Relaxed structures: NbPtSe4

In NbPtSe4 at 6 GPa, every Nb atom was replaced by Sn or Ta. Each began in the structure of NbPtSe4, and the atoms and the lattice relaxed at 6 GPa within its symmetry.

SnPtSe4 (P2/m), at 6 GPa, relaxed in PBE+D3(BJ) (GPAW):
{"group": "P2/m", "cell": {"a": 4.938, "b": 3.783, "c": 6.53, "beta": 90.47}, "sites": [["Pt", "1a", 0, 0, 0], ["Se", "2m", 0.3013, 0, 0.3155], ["Se", "2n", 0.2713, 0.5, 0.8533], ["Sn", "1f", 0, 0.5, 0.5]]}

TaPtSe4 (P2/m), at 6 GPa, relaxed in PBE+D3(BJ) (GPAW):
{"group": "P2/m", "cell": {"a": 5.425, "b": 3.557, "c": 6.088, "beta": 91.0}, "sites": [["Pt", "1a", 0, 0, 0], ["Se", "2m", 0.2909, 0, 0.6693], ["Se", "2n", 0.2719, 0.5, 0.1654], ["Ta", "1f", 0, 0.5, 0.5]]}
